Relaxed structures: LaScHf2O7

A uniaxial stress strained LaScHf2O7 along [010]. Positive strain is tensile. Indices refer to the conventional cell of the ordered crystal (C2). The atoms and the rest of the lattice relaxed, so that the only stress is the imposed one.

LaScHf2O7 (C2), -0.8% uniaxial strain along [010], relaxed in PBEsol (VASP):
{"group": "C2", "cell": {"a": 6.917, "b": 9.073, "c": 5.447, "beta": 97.13}, "sites": [["Hf", "4c", 0.2405, 0.5008, 0.5869], ["La", "2a", 0, 0.7142, 0], ["O", "2b", 0, 0.9505, 0.5], ["O", "4c", 0.0577, 0.5073, 0.2689], ["O", "4c", 0.1996, 0.1783, 0.2117], ["O", "4c", 0.2323, 0.3265, 0.795], ["Sc", "2a", 0, 0.3095, 0]]}

LaScHf2O7 (C2), +0.8% uniaxial strain along [010], relaxed in PBEsol (VASP):
{"group": "C2", "cell": {"a": 6.882, "b": 9.219, "c": 5.451, "beta": 97.76}, "sites": [["Hf", "4c", 0.2418, 0.5007, 0.5915], ["La", "2a", 0, 0.7102, 0], ["O", "2b", 0, 0.9512, 0.5], ["O", "4c", 0.0584, 0.5066, 0.2706], ["O", "4c", 0.1983, 0.1772, 0.211], ["O", "4c", 0.235, 0.3298, 0.8019], ["Sc", "2a", 0, 0.3098, 0]]}

LaScHf2O7 (C2), +1.6% uniaxial strain along [010], relaxed in PBEsol (VASP):
{"group": "C2", "cell": {"a": 6.864, "b": 9.292, "c": 5.452, "beta": 98.08}, "sites": [["Hf", "4c", 0.2424, 0.5007, 0.5938], ["La", "2a", 0, 0.7084, 0], ["O", "2b", 0, 0.9516, 0.5], ["O", "4c", 0.0587, 0.5063, 0.2714], ["O", "4c", 0.1977, 0.1767, 0.2107], ["O", "4c", 0.2363, 0.3313, 0.8052], ["Sc", "2a", 0, 0.31, 0]]}

LaScHf2O7 (C2), +1.6% uniaxial strain along [010], other dimensions held, relaxed in PBEsol (VASP):
{"group": "C2", "cell": {"a": 6.9, "b": 9.292, "c": 5.45, "beta": 97.44}, "sites": [["Hf", "4c", 0.2417, 0.5006, 0.5925], ["La", "2a", 0, 0.7094, 0], ["O", "2b", 0, 0.9525, 0.5], ["O", "4c", 0.0589, 0.5065, 0.2714], ["O", "4c", 0.1979, 0.1762, 0.2106], ["O", "4c", 0.2364, 0.3314, 0.8049], ["Sc", "2a", 0, 0.3087, 0]]}
